LiNaTa2Se6 (Amm2)

This crystal was derived from KNaTa2O6 (Amm2; itself made from KNbO3 by substitution) by replacing K by Li, then replacing O by Se.

How was it computed?
r2SCAN: meta-GGA DFT (VASP), gave the structure
HSE06@PBE: hybrid DFT (GPAW), at the r2SCAN geometry
PBEsol: plane-wave DFT (VASP), relaxed for itself

Computing times, on virtual CPUs of a shared Intel Xeon server
Method | k-points | One run
r2SCAN (VASP) | 3×5×5 | not given
PBEsol (VASP) | 3×5×5 | not given
LAK (VASP) | 3×5×5 | not given
HSE06@PBE (GPAW) | 2×3×3 | 3.4 min on 4 CPUs
One run is the wall time to compute the 10-atom cell from scratch, at fixed geometry with those k-points, plus any analysis of its bands, orbitals and charges, which differs between methods.

The cell's proportions changed by 97% as it relaxed. A machine-learned potential finds that this structure, once disturbed, distorts and gains at least 14 meV per atom.

Where are the atoms?
The crystal is orthorhombic (Amm2). Its primitive cell in extended XYZ format, in Å:
10
Lattice="0 0 8.0375 -6.7085 -1.4689 0 -1.4685 -6.7086 0" pbc="T T T"
Se -4.051 -1.463 6
Se -1.463 -4.051 6
Se -0.674 -0.674 0
Se -4.051 -1.463 2.037
Se -1.463 -4.051 2.037
Se -0.703 -0.703 4.019
Na -3.609 -3.609 0
Li -2.798 -2.798 4.019
Ta -7.831 -7.832 6.012
Ta -7.831 -7.832 2.025

What does the calculation predict?
Property | Method and value
Band gap (eV) | r2SCAN gives 1.22, HSE06@PBE gives 1.90, PBEsol gives 0.82
Formation energy (eV/atom) | r2SCAN gives −0.848, PBEsol gives −0.606
Volume per atom (Å³) | r2SCAN gives 34.44, PBEsol gives 32.46
Harmonic-mean electron mass (m_e) | r2SCAN gives 0.780, PBEsol gives 0.676
Harmonic-mean hole mass (m_e) | r2SCAN gives 0.85, PBEsol gives 0.70

In r2SCAN the gap is indirect; the valence edge is mainly Se p; the conduction edge is mainly Ta d. The machine-learned potential MACE-MPA-0 has no result, as it relaxes the crystal to another structure.